Relaxed structures: In4N3P

In In4N3P, every In atom was replaced by Al or Ga. Each began in the structure of In4N3P, and the atoms and the lattice relaxed within its symmetry.

Ga4N3P (P3m1), relaxed in PBEsol (VASP):
{"group": "P3m1", "cell": {"a": 3.327, "c": 11.077}, "sites": [["Ga", "1b", "1/3", "2/3", 0.5122], ["Ga", "1b", "1/3", "2/3", 0.9714], ["Ga", "1c", "2/3", "1/3", 0.2837], ["Ga", "1c", "2/3", "1/3", 0.7417], ["N", "1b", "1/3", "2/3", 0.6889], ["N", "1c", "2/3", "1/3", 0.4595], ["N", "1c", "2/3", "1/3", 0.9187], ["P", "1b", "1/3", "2/3", 0.1839]]}
